Crystal record: TaNbCSi (R3m)

The starting structure is that of TaC (Fm-3m), with half of the Ta replaced by Nb and half of the C replaced by Si in one ordered arrangement.

Method
GPAW relaxed the cell in PBE, with GPAW's PBE PAW data sets, plane waves to 500 eV, Gaussian smearing of 0.1 eV. A copy was also relaxed with the machine-learned potential PET-OMat-S.

Computing times, on virtual CPUs of a shared server
Method | k-points | One run
PBE (GPAW) | 14×14×14 | 2.5 min on 8 CPUs
rSCAN (VASP) | 14×14×14 | not given
PET-OMat-S | n/a | under 1 s on 1 CPU
One run is the wall time to compute the 4-atom cell from scratch, at fixed geometry with those k-points, plus any analysis of its bands, orbitals and charges, which differs between methods.

A machine-learned potential finds that this structure, once disturbed, distorts and gains at least 29 meV per atom. The density of states is a broadened average over interpolated bands, and can be 20% or more from the value at the Fermi level itself. The formation energy's elemental references include diamond-cubic C. The Fermi velocity is from interpolated bands, which at times puts it 10 to 20% too low.

Properties
Property | Method and value
Formation energy (eV/atom) | PBE gives −0.435, PET-OMat-S gives −0.409
Volume per atom (Å³) | PBE gives 14.20, PET-OMat-S gives 14.27
Bulk modulus (GPa) | PET-OMat-S gives 186
Density of states at E_F (states/eV per atom) | PBE gives 0.67
Mean Fermi velocity (10⁵ m/s) | PBE gives 5.0

It has no band gap in PBE, and the states at the Fermi level are mainly Nb d and Ta d.

Stability
At 0 K, PET-OMat-S finds it unstable, with imaginary vibration in a supercell of 16 atoms (down to 106i cm⁻¹).

Structure
The crystal is trigonal (R3m). Its primitive cell in POSCAR format:
TaNbCSi
1.0
1.5802 2.737 0
-1.5802 2.737 0
0 -1.8247 6.5685
C Si Nb Ta
1 1 1 1
Direct
0.7504 0.7504 0.2511
0.2496 0.2496 0.7487
0.0229 0.0229 0.0686
0.4772 0.4772 0.4316